Relaxed structures: VO2

In VO2, every V atom was replaced by Si or Hf. Each began in the structure of VO2, and the atoms and the lattice relaxed within its symmetry.

HfO2 (P42/mnm), held on the lattice of VO2, relaxed in PBEsol:
{"group": "P4_2/mnm", "cell": {"a": 4.536, "c": 2.802}, "sites": [["Hf", "2a", 0, 0, 0], ["O", "4f", 0.2044, 0.7956, 0.5]]}
